Relaxed structures: YNbO4

One point defect at a time was put into YNbO4: O vacancy (3-fold site); Y-on-Nb antisite; H interstitial. The perfect cell has 24 atoms. Its lattice was held, and the atoms relaxed.

A neutral Y-on-Nb antisite in YNbO4 (P2/c), 24-atom cell, relaxed in PBEsol (VASP):
24
Lattice="4.8044 0 4.9993 -5.0822 5.3944 0.2741 -5.0822 -5.3944 0.2741" pbc="T T T"
O -2.666 -2.862 0.206
O -2.555 2.298 0.401
Nb -1.327 1.094 1.146
Y -3.915 -1.375 1.256
Y -3.822 4.02 1.31
Y -6.409 1.194 1.42
O -5.182 -3.096 2.165
O -2.622 0.285 2.378
O -5.071 2.532 2.36
O -0.234 -0.258 2.474
O -7.759 0.176 2.807
O -2.652 -2.35 2.946
O -5.277 -0.328 2.879
O -2.532 2.989 3.007
Y 1.075 1.374 3.646
Nb -1.454 -1.097 3.741
Nb -1.478 4.297 3.825
Y -4.007 1.381 3.92
O -0.401 -2.406 4.559
O -0.281 3.045 4.619
O 2.384 -0.258 4.818
O -2.738 -0.328 4.961
O -0.256 0.176 5.033
O -0.31 -5.109 5.187

A neutral H interstitial in YNbO4 (P2/c), 24-atom cell, spin-polarized, relaxed in PBEsol (VASP):
25
Lattice="4.8044 0 4.9993 -5.0822 5.3944 0.2741 -5.0822 -5.3944 0.2741" pbc="T T T"
O -2.582 2.239 0.449
O -7.659 2.238 0.747
Nb -1.398 0.98 1.146
Y -3.904 -1.447 1.315
Y -3.844 3.975 1.319
Nb -6.377 1.079 1.465
O -5.329 -3.109 2.222
O -5.162 2.296 2.199
O -0.206 -0.344 2.499
O -2.599 0.267 2.502
H -1.763 2.611 2.622
O -5.232 -0.257 2.763
O -7.644 0.258 2.774
O -2.722 -2.317 3.081
O -2.579 3.019 3.06
Y 1.045 1.371 3.657
Nb -1.483 -1.123 3.809
Nb -1.328 4.436 3.902
Y -3.989 1.384 3.962
O -0.239 -2.308 4.541
O -0.252 3.087 4.57
O 2.322 -0.32 4.852
O -2.726 -0.356 5.12
O -0.353 0.301 5.134
O -0.29 -5.089 5.157
